Crystal record: Ti5Al2C2N (R-3m)

The starting structure is a calculated one, made by putting other elements into a structure from the Materials Project or the Crystallography Open Database and relaxing it with the learned potential PET-OMat.

The geometry is from r2SCAN (VASP, 520 eV cutoff) under symmetry constraints. Values from the machine-learned potential PET-OMat-S follow a separate relaxation.

Computing times, on virtual CPUs of a shared Intel Xeon server
Method | k-points | One run
r2SCAN (VASP) | 12×12×12 | 4.8 min on 12 CPUs
OFR2 (VASP) | 12×12×12 | 3.5 min on 8 CPUs
r2SCAN+rVV10 (VASP) | 12×12×12 | 7.2 min on 8 CPUs
PET-OMat-S | n/a | under 1 s on 1 CPU
One run is the wall time to compute the 10-atom cell from scratch, at fixed geometry with those k-points, plus any analysis of its bands, orbitals and charges, which differs between methods.

The formation energy's elemental references include diamond-cubic C. The density of states is a broadened average over interpolated bands, and can be 20% or more from the value at the Fermi level itself.

The crystal is trigonal (R-3m). Its primitive cell in JSON:
{"lattice_angstrom": [[3.0434, 0.0, 0.0], [-1.5217, -2.6357, 0.0], [0.0, 1.7571, -16.0602]], "species": ["C", "C", "N", "Al", "Al", "Ti", "Ti", "Ti", "Ti", "Ti"], "fractional": [[0.6398, 0.2795, 0.9193], [0.3602, 0.7205, 0.0807], [0.5, 0.0, 0.5], [0.9032, 0.8065, 0.7097], [0.0968, 0.1935, 0.2903], [0.0, 0.0, 0.0], [0.8097, 0.6195, 0.4292], [0.1903, 0.3805, 0.5708], [0.7162, 0.4324, 0.1486], [0.2838, 0.5676, 0.8514]]}

Formation energy (eV/atom): r2SCAN gives −1.072, PET-OMat-S gives −0.965
Volume per atom (Å³): r2SCAN gives 12.88, PET-OMat-S gives 13.00
Bulk modulus (GPa): PET-OMat-S gives 150
Density of states at E_F (states/eV per atom): r2SCAN gives 0.39

It has no band gap in r2SCAN, and the states at the Fermi level are mainly Ti d.

At 0 K, PET-OMat-S finds no imaginary vibration in a supercell of 40 atoms.